Crystal record: CoNiSi2Ge2 (R3m)

This crystal was derived from CoNiSi4 (R-3m; itself made from NiSi2 by substitution) by making a 2 + 2 superlattice of Si and Ge (0001) planes ({111} on the underlying cubic axes).

Structure relaxed by PBEsol in a DFT program. Relaxed separately: the machine-learned potential MACE-MPA-0 and r2SCAN.

Computing times, on virtual CPUs of a shared Intel Xeon (Granite Rapids) server
Method | k-points | One run
PBEsol | 10×10×10 | 88 s on 1 CPU
r2SCAN | 10×10×10 | 2.5 min on 1 CPU
MACE-MPA-0 | n/a | under 1 s on 1 CPU
One run is the wall time to compute the 6-atom cell from scratch, at fixed geometry with those k-points, plus any analysis of its bands, orbitals and charges, which differs between methods.

The density of states is a broadened average over interpolated bands, and can be 20% or more from the value at the Fermi level itself. The properties listed below are for a state with no moment on Co or Ni. A review of the runs doubts the density of states, as the average over energy may be far from the value at the Fermi level itself, and can even change the other way.

data_CoNiSi2Ge2
_symmetry_space_group_name_H-M 'R3m'
_symmetry_Int_Tables_number 160
_cell_length_a 3.863
_cell_length_b 3.863
_cell_length_c 19.113
_cell_angle_alpha 90
_cell_angle_beta 90
_cell_angle_gamma 120
loop_
_atom_site_label
_atom_site_fract_x
_atom_site_fract_y
_atom_site_fract_z
Ge1 0 0 0.6247
Ge2 0 0 0.8717
Si1 0 0 0.1243
Si2 0 0 0.3791
Co1 0 0 0.4968
Ni1 0 0 0.0033

Method | Formation energy (eV/atom) | Volume per atom (Å³) | Bulk modulus (GPa) | Density of states within 0.4 eV of E_F (states/eV per atom)
PBEsol | −0.367 | 13.72 | n/a | 0.27
MACE-MPA-0 | −0.290 | 14.37 | 143 | n/a
r2SCAN | −0.225 | 13.75 | n/a | 0.23

It has no band gap in PBEsol.

At 0 K, MACE-MPA-0 finds no imaginary vibration in a supercell of 48 atoms.